Relaxed structures: MoSeTe

Sheets with different numbers of (0001) layers were taken from layered MoSeTe, stacked as in the bulk. Each sheet stands free in vacuum, and its atoms and in-plane lattice relaxed.

A sheet of MoSeTe (P63mc), 1 layer, relaxed in rVV10:
3
Lattice="3.4721 0 0 -1.736 3.0069 0 0 0 16.5159" pbc="T T F"
Se 1.736 1.002 6.499
Mo 0 2.005 8.132
Te 1.736 1.002 10.015

A sheet of MoSeTe (P63mc), 2 layers, relaxed in rVV10:
6
Lattice="3.4744 0 0 -1.7372 3.0089 0 0 0 23.3326" pbc="T T F"
Se 1.737 1.003 6.486
Mo 0 2.006 8.117
Te 1.737 1.003 10.002
Se 0 2.006 13.328
Mo 1.737 1.003 14.963
Te 0 2.006 16.844

A sheet of MoSeTe (P63mc), 4 layers, relaxed in rVV10:
12
Lattice="3.4769 0 0 -1.7385 3.0111 0 0 0 36.9659" pbc="T T F"
Se 1.738 1.004 6.476
Mo 0 2.007 8.106
Te 1.738 1.004 9.99
Se 0 2.007 13.305
Mo 1.738 1.004 14.936
Te 0 2.007 16.82
Se 1.738 1.004 20.14
Mo 0 2.007 21.772
Te 1.738 1.004 23.656
Se 0 2.007 26.979
Mo 1.738 1.004 28.61
Te 0 2.007 30.491
